Orthorhombic Hf2CoP from first principles

This crystal was built from Ta2CoP (Amm2) by replacing Ta by Hf.

We optimised the atoms and lattice with plane-wave PBEsol in our DFT code, keeping the symmetry. For comparison we relaxed it with the machine-learned potential SevenNet-0.

Computing times, on virtual CPUs of a shared AMD EPYC server
Method | k-points | One run
PBEsol (our DFT code) | 12×13×13 | 1.9 min on 1 CPU
r2SCAN (our DFT code) | 12×13×13 | 3.1 min on 1 CPU
SCAN+rVV10 (VASP) | 12×13×13 | not given
HSE06 (our DFT code) | 10×11×11 | 73 s on 8 CPUs
HISS (our DFT code) | 10×11×11 | 89 s on 8 CPUs
SevenNet-0 | n/a | under 1 s on 1 CPU
PBEsol+DMFT (w2dynamics) | 12×12×12 | not given
One run is the wall time to compute the 4-atom cell from scratch, at fixed geometry with those k-points, plus any analysis of its bands, orbitals and charges, which differs between methods. DMFT's k-points and times are for primitive cells, which can have fewer atoms, and one run covers its bands and all the iterations of its loop.

A machine-learned potential finds that this structure, once disturbed, distorts and gains at least 7 meV per atom. The properties listed below are for a state with no moment on Co. The formation energy's elemental references include orthorhombic P. The plasma energy is the unscreened one, from the bands' slopes on the Fermi surface, which was sampled on a fine grid of its own, and not on the k-mesh. It is not the plasmon's energy, which is shifted by transitions between bands. Among metals that have been measured, Drude fits to optical data mostly come within 10% of such values for simple and noble metals. They are up to about 40% lower for transition metals and their compounds, and lower still for strongly correlated ones. The mean over directions is a root mean square. Spin-orbit coupling can matter with Hf: in tests on metals with 5d elements, it lowered the plasma energy by 5% typically and 17% at most. The product ρλ of resistivity and mean free path follows from the Fermi surface alone, which was sampled on a fine grid of its own, and not on the k-mesh. It assumes one mean free path λ for all electrons, and gives neither ρ nor λ by itself. The smaller it is, the less resistivity a thin film's or wire's surfaces add. As a guide to real films it is rough: among metals that have been measured, fits to resistivity against thickness match it for some, and are larger for most, at times tenfold. The mean over directions is a harmonic one. Spin-orbit coupling can matter with Hf: in tests on W and Pt, it raised ρλ by 10 to 25%.

The crystal is orthorhombic (Amm2). Its primitive cell in fractional coordinates:
a, b, c = 3.651, 5.145, 5.145 Å; α, β, γ = 40.32°, 90°, 90°
P 0.5 0.417 0.417
Co 0 0.273 0.273
Hf 0 0.9905 0.9905
Hf 0.5 0.6977 0.6977

At 0 K, PBEsol finds no imaginary vibration at the zone centre, though SevenNet-0 finds it unstable, with imaginary vibration in a supercell of 64 atoms (down to 38i cm⁻¹).

Property | Method and value
Formation energy (eV/atom) | PBEsol gives −0.968, SevenNet-0 gives −0.930
Volume per atom (Å³) | PBEsol gives 15.63, SevenNet-0 gives 16.22
Drude plasma energy (mean over directions), in eV | PBEsol gives 3.46
Resistivity times mean free path, ρλ (mean over directions), in 10⁻¹⁶ Ω m² | PBEsol gives 11.4

It has no band gap in PBEsol, and the states at the Fermi level are mainly Hf d and Co d. It has none in HSE06 or HISS either. Dynamical mean-field theory (PBEsol+DMFT in w2dynamics; U = 7.3 eV and J = 0.88 eV on Co d; a static U of 2 eV on P p) describes the paramagnet at 600 K. Such results depend on U and J, and some true Mott insulators stay metals. The paramagnet is a Fermi liquid. It has a mass enhancement of 1.2 and no large unscreened d moment.

A sample of this composition has been made, with a cell that fits P21/m (quoted by Materials Cloud (n.d.)).